Ni2AgIn (P-3m1)

The starting structure is that of NiIn (P6/mmm), with 1/2 of the In replaced by Ag in one ordered arrangement.

Method
The geometry is from r2SCAN (our DFT code, 500 eV cutoff) under symmetry constraints. Single-point runs followed with the hybrid HSE06 (our DFT code). Values from PBEsol (our DFT code) and the machine-learned potential PET-OMat-S follow a separate relaxation.

Computing times, on virtual CPUs of a shared AMD EPYC server
Method | k-points | One run
r2SCAN (our DFT code) | 8×8×4 | 85 s on 1 CPU
r2SCAN (VASP) | 8×8×4 | not given
PBEsol (our DFT code) | 8×8×4 | 69 s on 1 CPU
r2SCAN+rVV10 (our DFT code) | 8×8×4 | 60 s on 1 CPU
HSE06 (our DFT code) | 8×8×4 | 73 s on 12 CPUs
PET-OMat-S | n/a | under 1 s on 1 CPU
One run is the wall time to compute the 12-atom cell from scratch, at fixed geometry with those k-points, plus any analysis of its bands, orbitals and charges, which differs between methods.

The properties listed below are for a state with no moment on Ni. HSE06 tends to make a metal's bands too wide and its moments too large, so a GGA is often nearer to measurement. The density of states is a broadened average over interpolated bands, and can be 20% or more from the value at the Fermi level itself.

Structure
The crystal is trigonal (P-3m1). Its primitive cell in POSCAR format:
Ni2AgIn
1.0
2.5482 -4.4137 0
2.5482 4.4137 0
0 0 8.7293
Ni Ag In
6 3 3
Direct
0.5 0 0
0 0.5 0
0.5 0.5 0
0.5 0 0.5
0 0.5 0.5
0.5 0.5 0.5
0.3333 0.6667 0.2519
0.6667 0.3333 0.7481
0 0 0.5
0.6667 0.3333 0.2498
0 0 0
0.3333 0.6667 0.7502

Stability
At 0 K, PBEsol finds it unstable, with imaginary vibration at the zone centre (down to 33i cm⁻¹). In r2SCAN it is unstable against its elements.

Properties
Property | Method and value
Formation energy (eV/atom) | r2SCAN gives 0.083, PBEsol gives 0.070, PET-OMat-S gives 0.050
Volume per atom (Å³) | r2SCAN gives 16.36, PBEsol gives 16.08, PET-OMat-S gives 16.90
Bulk modulus (GPa) | PBEsol gives 124, PET-OMat-S gives 105
Density of states within 0.4 eV of E_F (states/eV per atom) | r2SCAN gives 0.81, HSE06 gives 0.44, PBEsol gives 0.87
Shear modulus (GPa) | PBEsol gives 46, PET-OMat-S gives 40
Debye temperature from elasticity (K) | PBEsol gives 303, PET-OMat-S gives 285

It has no band gap in r2SCAN, and the states at the Fermi level are mainly Ni d. It has none in HSE06 either.